Computed properties of ZnCuSi2O6 (Cm)

This crystal was derived from ZnSiO3 (Cm; itself made from Ga2O3 by substitution) by replacing 50% of the Zn by Cu in an ordered pattern.

The geometry is from PBEsol (420 eV cutoff) under symmetry constraints. Single-point runs followed with r2SCAN.

Computing times, on virtual CPUs of a shared Intel Xeon (Granite Rapids) server
Method | k-points | One run
PBEsol | 11×11×6 | 1.7 min on 8 CPUs
r2SCAN | 11×11×6 | 2.2 min on 6 CPUs
HSE06 | 6×6×3 | 3.3 min on 6 CPUs
One run is the wall time to compute the 10-atom cell from scratch, at fixed geometry with those k-points, plus any analysis of its bands, orbitals and charges, which differs between methods.

A machine-learned potential finds that this structure, once disturbed, distorts and gains at least 37 meV per atom. The density of states is a broadened average over interpolated bands, and can be 20% or more from the value at the Fermi level itself. PBEsol often misses the gap of magnetic compounds like this one. Bulk ZnCuSi2O6 was computed with parallel spins. At its relaxed geometry under PBEsol, one antiparallel start ends about 40 meV per magnetic atom higher, and no other order was tried.

Formation energy (eV/atom): PBEsol gives −1.851
Spin moment per atom (μB): PBEsol gives 0.10, r2SCAN gives 0.10
Volume per atom (Å³): PBEsol gives 9.74
Density of states within 0.4 eV of E_F (states/eV per atom): PBEsol gives 0.24, r2SCAN gives 0.14

It has no band gap in PBEsol, and the states at the Fermi level are mainly O p and Cu d. The machine-learned potential SevenNet-0 has no result, as its cell changes shape by over a third as it relaxes.

The crystal is monoclinic (Cm). Its primitive cell in extended XYZ format, in Å:
10
Lattice="0 -2.7596 0 1.974 1.3798 5.5015 -6.4639 0 -0.1331" pbc="T T T"
O 0.127 0 5.26
O -4.714 -1.38 0.099
O -3.41 0 1.911
O -1.848 -1.38 3.412
O -4.094 -1.38 3.962
O 0.356 0 2.116
Si -3.068 0 3.588
Si -4.768 0 1.061
Cu -1.342 -1.38 1.474
Zn 0.311 -1.38 3.956